Relaxed structures: AlGaAs2

Films of AlGaAs2 with (11-20) faces were cut to different thicknesses. Each has the bulk's composition, and bare surfaces. The in-plane lattice was held at the bulk's, and all atoms relaxed.

The (11-20) surface of AlGaAs2 (P3m1), 4.0 Å film, relaxed in PBEsol (GPAW):
8
Lattice="6.5998 0 0 0 6.9476 0 0 0 15.0057" pbc="T T F"
As 4.257 1.097 6.277
As 0.947 5.867 6.259
Al 6.479 0.862 7.224
Ga 3.179 6.069 7.188
Ga 3.179 2.596 7.818
Al 6.479 4.336 7.782
As 0.947 2.393 8.746
As 4.257 4.571 8.729

The (11-20) surface of AlGaAs2 (P3m1), 8.0 Å film, relaxed in PBEsol (GPAW):
16
Lattice="6.5998 0 0 0 6.9476 0 0 0 19.017" pbc="T T F"
As 4.149 1.273 6.283
As 0.842 5.685 6.268
Al 6.396 0.769 7.04
Ga 3.099 6.164 6.999
Ga 3.401 2.259 8.418
Al 0.115 4.691 8.395
As 0.905 2.339 8.539
As 4.219 4.611 8.519
As 4.219 1.137 10.498
As 0.905 5.813 10.478
Al 0.115 1.217 10.622
Ga 3.401 5.733 10.599
Ga 3.099 2.69 12.018
Al 6.396 4.242 11.977
As 0.842 2.211 12.749
As 4.149 4.747 12.734

The (11-20) surface of AlGaAs2 (P3m1), 12.0 Å film, relaxed in PBEsol (GPAW):
24
Lattice="6.5998 0 0 0 6.9476 0 0 0 23.0283" pbc="T T F"
As 4.119 1.279 6.293
As 0.814 5.673 6.281
Al 6.368 0.764 7.024
Ga 3.07 6.165 6.991
Ga 3.368 2.266 8.427
Al 0.08 4.681 8.408
As 0.88 2.342 8.514
As 4.192 4.607 8.506
Al 0.072 1.177 10.542
As 4.193 1.158 10.487
As 0.877 5.794 10.472
Ga 3.356 5.78 10.533
Ga 3.356 2.306 12.495
As 4.193 4.632 12.542
Al 0.072 4.651 12.486
As 0.877 2.32 12.557
As 4.192 1.133 14.522
As 0.88 5.816 14.515
Al 0.08 1.207 14.62
Ga 3.368 5.74 14.601
Ga 3.07 2.691 16.038
Al 6.368 4.238 16.004
As 0.814 2.199 16.747
As 4.119 4.752 16.736

The (11-20) surface of AlGaAs2 (P3m1), 16.0 Å film, relaxed in PBEsol (GPAW):
32
Lattice="6.5998 0 0 0 6.9476 0 0 0 27.0396" pbc="T T F"
As 4.105 1.279 6.293
As 0.801 5.67 6.284
Al 6.355 0.763 7.02
Ga 3.058 6.165 6.99
Ga 3.357 2.263 8.431
Al 0.068 4.681 8.414
As 0.868 2.341 8.509
As 4.179 4.606 8.506
Al 0.055 1.17 10.531
As 4.177 1.162 10.496
As 0.86 5.788 10.482
Ga 3.339 5.785 10.527
As 0.865 2.324 12.536
Ga 3.336 2.314 12.505
Al 0.049 4.64 12.496
As 4.179 4.628 12.529
Al 0.049 1.166 14.544
As 4.179 1.155 14.511
As 0.865 5.798 14.503
Ga 3.336 5.788 14.535
Ga 3.339 2.311 16.513
Al 0.055 4.644 16.509
As 4.177 4.636 16.543
As 0.86 2.314 16.557
As 4.179 1.133 18.534
As 0.868 5.815 18.531
Al 0.068 1.207 18.626
Ga 3.357 5.737 18.609
Ga 3.058 2.691 20.05
Al 6.355 4.237 20.02
As 4.105 4.753 20.746
As 0.801 2.196 20.756
